Trigonal TiCo6Pb3Si3 from first principles

This crystal was derived from TiCo6Ge3Si3 (P3m1; itself made from TiCo6Ge6 by substitution) by replacing Ge by Pb.

We optimised the atoms and lattice with plane-wave PBE, keeping the symmetry. We then ran r2SCAN on the result. For comparison we relaxed it with the machine-learned potential PET-OMat-S.

Computing times, on virtual CPUs of a shared Intel Xeon (Granite Rapids) server
Method | k-points | One run
PBE | 8×8×4 | 95 s on 2 CPUs
r2SCAN | 8×8×4 | 2.4 min on 1 CPU
PET-OMat-S | n/a | under 1 s on 1 CPU
One run is the wall time to compute the 13-atom cell from scratch, at fixed geometry with those k-points, plus any analysis of its bands, orbitals and charges, which differs between methods.

A machine-learned potential finds that this structure, once disturbed, distorts and gains at least 14 meV per atom. The density of states is a broadened average over interpolated bands, and can be 20% or more from the value at the Fermi level itself. The properties listed below are for a state with no moment on Co.

data_TiCo6Pb3Si3
_symmetry_space_group_name_H-M 'P3m1'
_symmetry_Int_Tables_number 156
_cell_length_a 5.255
_cell_length_b 5.255
_cell_length_c 8.02
_cell_angle_alpha 90
_cell_angle_beta 90
_cell_angle_gamma 120
loop_
_atom_site_label
_atom_site_fract_x
_atom_site_fract_y
_atom_site_fract_z
Si1 0.6667 0.3333 0.0013
Si2 0.6667 0.3333 0.501
Si3 0 0 0.3125
Ti1 0 0 0.008
Co1 0.512 0.024 0.7557
Co2 0.5128 0.0257 0.2505
Pb1 0.3333 0.6667 0.0026
Pb2 0.3333 0.6667 0.4994
Pb3 0 0 0.6564

Formation energy (eV/atom): PBE gives 0.079, PET-OMat-S gives 0.063
Volume per atom (Å³): PBE gives 14.76, PET-OMat-S gives 14.73
Bulk modulus (GPa): PET-OMat-S gives 142
Density of states within 0.4 eV of E_F (states/eV per atom): PBE gives 0.98, r2SCAN gives 0.80

It has no band gap in PBE, and the states at the Fermi level are mainly Co d.

At 0 K, PET-OMat-S finds it unstable, with imaginary vibration at the zone centre (down to 113i cm⁻¹). In PBE it is unstable against its elements.